Relaxed structures: ZnS

Biaxial strain was applied to ZnS in the (0001) plane. Positive strain is tensile. The atoms and the rest of the lattice relaxed, so that the only stress is the imposed one.

ZnS (P63mc), -1.5% biaxial strain in the (0001) plane, relaxed in PBEsol (VASP):
{"group": "P6_3mc", "cell": {"a": 3.731, "c": 25.018}, "sites": [["S", "2a", 0, 0, 0.0931], ["S", "2b", "1/3", "2/3", 0.218], ["S", "2b", "1/3", "2/3", 0.4682], ["S", "2b", "1/3", "2/3", 0.8432], ["Zn", "2a", 0, 0, 0.0007], ["Zn", "2b", "1/3", "2/3", 0.1256], ["Zn", "2b", "1/3", "2/3", 0.3758], ["Zn", "2b", "1/3", "2/3", 0.7506]]}

ZnS (P63mc), -3% biaxial strain in the (0001) plane, relaxed in PBEsol (VASP):
{"group": "P6_3mc", "cell": {"a": 3.674, "c": 25.27}, "sites": [["S", "2a", 0, 0, 0.0925], ["S", "2b", "1/3", "2/3", 0.2174], ["S", "2b", "1/3", "2/3", 0.4675], ["S", "2b", "1/3", "2/3", 0.8426], ["Zn", "2a", 0, 0, 0.0013], ["Zn", "2b", "1/3", "2/3", 0.1262], ["Zn", "2b", "1/3", "2/3", 0.3764], ["Zn", "2b", "1/3", "2/3", 0.7513]]}

ZnS (P63mc), -4.5% biaxial strain in the (0001) plane, relaxed in PBEsol (VASP):
{"group": "P6_3mc", "cell": {"a": 3.617, "c": 25.533}, "sites": [["S", "2a", 0, 0, 0.0918], ["S", "2b", "1/3", "2/3", 0.2168], ["S", "2b", "1/3", "2/3", 0.4669], ["S", "2b", "1/3", "2/3", 0.8419], ["Zn", "2a", 0, 0, 0.0019], ["Zn", "2b", "1/3", "2/3", 0.1269], ["Zn", "2b", "1/3", "2/3", 0.377], ["Zn", "2b", "1/3", "2/3", 0.7519]]}

ZnS (P63mc), -4.5% biaxial strain in the (0001) plane, relaxed in PBEsol+D3(BJ) (GPAW):
{"group": "P6_3mc", "cell": {"a": 3.582, "c": 25.335}, "sites": [["S", "2a", 0, 0, 0.0917], ["S", "2b", "1/3", "2/3", 0.2166], ["S", "2b", "1/3", "2/3", 0.4667], ["S", "2b", "1/3", "2/3", 0.8417], ["Zn", "2a", 0, 0, 0.0021], ["Zn", "2b", "1/3", "2/3", 0.1271], ["Zn", "2b", "1/3", "2/3", 0.3772], ["Zn", "2b", "1/3", "2/3", 0.7521]]}

ZnS (P63mc), -4.5% biaxial strain in the (0001) plane, other dimensions held, relaxed in PBEsol (VASP):
{"group": "P6_3mc", "cell": {"a": 3.617, "c": 24.774}, "sites": [["S", "2a", 0, 0, 0.0924], ["S", "2b", "1/3", "2/3", 0.2174], ["S", "2b", "1/3", "2/3", 0.4675], ["S", "2b", "1/3", "2/3", 0.8425], ["Zn", "2a", 0, 0, 0.0013], ["Zn", "2b", "1/3", "2/3", 0.1263], ["Zn", "2b", "1/3", "2/3", 0.3764], ["Zn", "2b", "1/3", "2/3", 0.7513]]}
